Crystal record: La4Hf3TiO14 (R-3m)

La4Hf3TiO14 was built from La2Zr2O7 (Fd-3m) by replacing Zr by Hf, then replacing 25% of the Hf by Ti in an ordered pattern.

Method
PBEsol: plane-wave DFT (VASP), gave the structure
r2SCAN: meta-GGA DFT (VASP), at the PBEsol geometry

Computing times, on virtual CPUs of a shared server
Method | k-points | One run
PBEsol (VASP) | 3×3×3 | 5.3 min on 2 CPUs
r2SCAN (VASP) | 3×3×3 | 5 min on 4 CPUs
One run is the wall time to compute the 22-atom cell from scratch, at fixed geometry with those k-points, plus any analysis of its bands, orbitals and charges, which differs between methods.

Structure
data_La4Hf3TiO14
_symmetry_space_group_name_H-M 'R-3m'
_symmetry_Int_Tables_number 166
_cell_length_a 7.498
_cell_length_b 7.498
_cell_length_c 18.388
_cell_angle_alpha 90
_cell_angle_beta 90
_cell_angle_gamma 120
loop_
_atom_site_label
_atom_site_fract_x
_atom_site_fract_y
_atom_site_fract_z
O1 0 0 0.1252
O2 0.3914 0.1957 0.0292
O3 0.0722 0.5361 0.1102
Ti1 0 0 0.5
Hf1 0 0.5 0
La1 0 0 0
La2 0 0.5 0.5

La has 8 O at 2.29 to 2.65 Å; Hf has 6 O at 2.07 to 2.08 Å; Ti has 6 O at 1.99 Å.

Properties
Property | Method and value
Band gap (eV) | PBEsol gives 3.29, r2SCAN gives 3.78
Formation energy (eV/atom) | PBEsol gives −3.623
Volume per atom (Å³) | PBEsol gives 13.56
Harmonic-mean electron mass (m_e) | PBEsol gives 2.215
Harmonic-mean hole mass (m_e) | PBEsol gives 0.70

In PBEsol the gap is direct; the valence edge is mainly O p; the conduction edge is mainly Ti d.